Computed properties of AlGaB2O6 (R32)

AlGaB2O6 was built from GaBO3 (R-3c) by making a 2 + 2 superlattice of Ga and Al (0001) planes.

VASP relaxed the cell in PBEsol, with PBE PAW potentials (B, O, Al, Ga_d), a 520 eV cutoff, Gaussian smearing of 0.02 eV. That geometry also served for the hybrid HSE06@PBE (GPAW). A copy was also relaxed with the machine-learned potential MACE-MPA-0.

Computing times, on virtual CPUs of a shared server
Method | k-points | One run
PBEsol (VASP) | 6×6×6 | not given
HSE06@PBE (GPAW) | 3×3×3 | 8.4 min on 4 CPUs
MACE-MPA-0 | n/a | 1.4 s on 1 CPU
One run is the wall time to compute the 20-atom cell from scratch, at fixed geometry with those k-points, plus any analysis of its bands, orbitals and charges, which differs between methods.

Band gap (eV): PBEsol gives 4.58, HSE06@PBE gives 6.59
Formation energy (eV/atom): PBEsol gives −2.526, MACE-MPA-0 gives −2.572
Volume per atom (Å³): PBEsol gives 8.28, MACE-MPA-0 gives 8.60
Bulk modulus (GPa): MACE-MPA-0 gives 198
Harmonic-mean electron mass (m_e): PBEsol gives 0.694
Harmonic-mean hole mass (m_e): PBEsol gives 1.32

In PBEsol the gap is indirect; the valence edge is mainly O p; the conduction edge is mainly Ga s and O s.

At 0 K, MACE-MPA-0 finds no imaginary vibration in a supercell of 80 atoms.

data_AlGaB2O6
_symmetry_space_group_name_H-M 'R32'
_symmetry_Int_Tables_number 155
_cell_length_a 4.533
_cell_length_b 4.533
_cell_length_c 27.91
_cell_angle_alpha 90
_cell_angle_beta 90
_cell_angle_gamma 120
loop_
_atom_site_label
_atom_site_fract_x
_atom_site_fract_y
_atom_site_fract_z
B1 0 0 0
B2 0 0 0.5
B3 0 0 0.2519
O1 0 0.3063 0
O2 0 0.304 0.5
O3 0.656 0.0231 0.0814
Al1 0 0 0.3739
Ga1 0 0 0.1237

Al has 6 O at 1.92 to 1.94 Å; Ga has 6 O at 1.98 to 2.00 Å; B has 3 O at 1.38 to 1.39 Å.